Relaxed structures: K2ZrTaN6

The Zr and Ta atoms of K2ZrTaN6 were arranged in different patterns on the sites that they share. All patterns used one cell of 20 atoms with 4 of these sites, and the atoms and the lattice relaxed.

K2ZrTaN6 (I4/mmm), relaxed in r2SCAN:
{"group": "I4/mmm", "cell": {"a": 5.967, "c": 8.451}, "sites": [["K", "4d", 0, 0.5, 0.25], ["N", "4e", 0, 0, 0.2576], ["N", "8h", 0.2424, 0.2424, 0.5], ["Ta", "2b", 0, 0, 0.5], ["Zr", "2a", 0, 0, 0]]}

K2ZrTaN6 (I4/mmm), relaxed in PBEsol:
{"group": "I4/mmm", "cell": {"a": 5.933, "c": 8.4}, "sites": [["K", "4d", 0, 0.5, 0.25], ["N", "4e", 0, 0, 0.2571], ["N", "8h", 0.2429, 0.2429, 0.5], ["Ta", "2b", 0, 0, 0.5], ["Zr", "2a", 0, 0, 0]]}

K2ZrTaN6 (I4/mmm), relaxed in r2SCAN+SOC:
{"group": "I4/mmm", "cell": {"a": 5.964, "c": 8.447}, "sites": [["K", "4d", 0, 0.5, 0.25], ["N", "4e", 0, 0, 0.2577], ["N", "8h", 0.2423, 0.2423, 0.5], ["Ta", "2b", 0, 0, 0.5], ["Zr", "2a", 0, 0, 0]]}

K2ZrTaN6 (P4/mmm), P4/mmm order with 67% unlike pairs, relaxed in r2SCAN:
{"group": "P4/mmm", "cell": {"a": 5.973, "c": 4.208}, "sites": [["K", "2e", 0, 0.5, 0.5], ["N", "1b", 0, 0, 0.5], ["N", "1d", 0.5, 0.5, 0.5], ["N", "4j", 0.2586, 0.2586, 0], ["Ta", "1c", 0.5, 0.5, 0], ["Zr", "1a", 0, 0, 0]]}

K2ZrTaN6 (P4/mmm), P4/mmm order with 67% unlike pairs, relaxed in PBEsol:
{"group": "P4/mmm", "cell": {"a": 5.938, "c": 4.185}, "sites": [["K", "2e", 0, 0.5, 0.5], ["N", "1b", 0, 0, 0.5], ["N", "1d", 0.5, 0.5, 0.5], ["N", "4j", 0.258, 0.258, 0], ["Ta", "1c", 0.5, 0.5, 0], ["Zr", "1a", 0, 0, 0]]}

K2ZrTaN6 (P4/mmm), P4/mmm order with 67% unlike pairs, relaxed in r2SCAN+SOC:
{"group": "P4/mmm", "cell": {"a": 5.97, "c": 4.206}, "sites": [["K", "2e", 0, 0.5, 0.5], ["N", "1b", 0, 0, 0.5], ["N", "1d", 0.5, 0.5, 0.5], ["N", "4j", 0.2587, 0.2587, 0], ["Ta", "1c", 0.5, 0.5, 0], ["Zr", "1a", 0, 0, 0]]}

K2ZrTaN6 (P4/mmm), P4/mmm order with 33% unlike pairs, relaxed in r2SCAN:
{"group": "P4/mmm", "cell": {"a": 4.199, "c": 8.472}, "sites": [["K", "2g", 0, 0, 0.2506], ["N", "2e", 0, 0.5, 0.5], ["N", "2f", 0, 0.5, 0], ["N", "2h", 0.5, 0.5, 0.2603], ["Ta", "1d", 0.5, 0.5, 0.5], ["Zr", "1c", 0.5, 0.5, 0]]}

K2ZrTaN6 (P4/mmm), P4/mmm order with 33% unlike pairs, relaxed in PBEsol:
{"group": "P4/mmm", "cell": {"a": 4.176, "c": 8.42}, "sites": [["K", "2h", 0.5, 0.5, 0.2508], ["N", "2e", 0, 0.5, 0.5], ["N", "2f", 0, 0.5, 0], ["N", "2g", 0, 0, 0.2593], ["Ta", "1b", 0, 0, 0.5], ["Zr", "1a", 0, 0, 0]]}

K2ZrTaN6 (P4/mmm), P4/mmm order with 33% unlike pairs, relaxed in r2SCAN+SOC:
{"group": "P4/mmm", "cell": {"a": 4.198, "c": 8.469}, "sites": [["K", "2g", 0, 0, 0.2506], ["N", "2e", 0, 0.5, 0.5], ["N", "2f", 0, 0.5, 0], ["N", "2h", 0.5, 0.5, 0.2605], ["Ta", "1d", 0.5, 0.5, 0.5], ["Zr", "1c", 0.5, 0.5, 0]]}
